Relaxed structures: MoTeO6

Biaxial strain was applied to MoTeO6 in the (010) plane. Positive strain is tensile. Indices refer to the conventional cell of the ordered crystal (Pmn21). The atoms and the rest of the lattice relaxed, so that the only stress is the imposed one.

MoTeO6 (Pmn21), -0.5% biaxial strain in the (010) plane, relaxed in rev-vdW-DF2 (VASP):
{"group": "Pmn2_1", "cell": {"a": 3.761, "b": 13.612, "c": 3.789}, "sites": [["Mo", "2a", 0, 0.1531, 0.4586], ["O", "2a", 0, 0.0296, 0.4903], ["O", "2a", 0, 0.1697, 0.9941], ["O", "2a", 0, 0.3262, 0.5087], ["O", "2a", 0, 0.4901, 0.0117], ["O", "2a", 0, 0.6646, 0.5128], ["O", "2a", 0, 0.8065, 0.0095], ["Te", "2a", 0, 0.6245, 0.0144]]}

MoTeO6 (Pmn21), -1.5% biaxial strain in the (010) plane, relaxed in rev-vdW-DF2 (VASP) (doubtful):
{"group": "Pmn2_1", "cell": {"a": 3.723, "b": 13.788, "c": 3.751}, "sites": [["Mo", "2a", 0, 0.153, 0.4651], ["O", "2a", 0, 0.0311, 0.4887], ["O", "2a", 0, 0.1719, 0.9944], ["O", "2a", 0, 0.328, 0.5074], ["O", "2a", 0, 0.489, 0.0092], ["O", "2a", 0, 0.6634, 0.5116], ["O", "2a", 0, 0.8063, 0.0109], ["Te", "2a", 0, 0.6218, 0.0128]]}

MoTeO6 (Pmn21), -1.5% biaxial strain in the (010) plane, other dimensions held, relaxed in rev-vdW-DF2 (VASP):
{"group": "Pmn2_1", "cell": {"a": 3.723, "b": 13.529, "c": 3.751}, "sites": [["Mo", "2a", 0, 0.1498, 0.4638], ["O", "2a", 0, 0.0255, 0.4891], ["O", "2a", 0, 0.1686, 0.9938], ["O", "2a", 0, 0.3262, 0.5077], ["O", "2a", 0, 0.4876, 0.0103], ["O", "2a", 0, 0.6654, 0.5117], ["O", "2a", 0, 0.8086, 0.0106], ["Te", "2a", 0, 0.6229, 0.0129]]}
